Relaxed structures: PbGeO2

In PbGeO2, every Pb atom was replaced by Mg, Cu or Zn. Each began in the structure of PbGeO2, and the atoms and the lattice relaxed within its symmetry.

MgGeO2 (P4/nmm), unstable to distortion according to a learned potential, relaxed in rVV10:
{"group": "P4/nmm", "origin": 2, "cell": {"a": 3.844, "c": 7.549}, "sites": [["Ge", "2c", 0.25, 0.25, 0.1598], ["Mg", "2c", 0.25, 0.25, 0.6514], ["O", "4f", 0.25, 0.75, 0.2895]]}

ZnGeO2 (P4/nmm), unstable to distortion according to a learned potential, relaxed in rVV10:
{"group": "P4/nmm", "origin": 2, "cell": {"a": 3.834, "c": 7.69}, "sites": [["Ge", "2c", 0.25, 0.25, 0.1581], ["O", "4f", 0.25, 0.75, 0.2866], ["Zn", "2c", 0.25, 0.25, 0.6372]]}
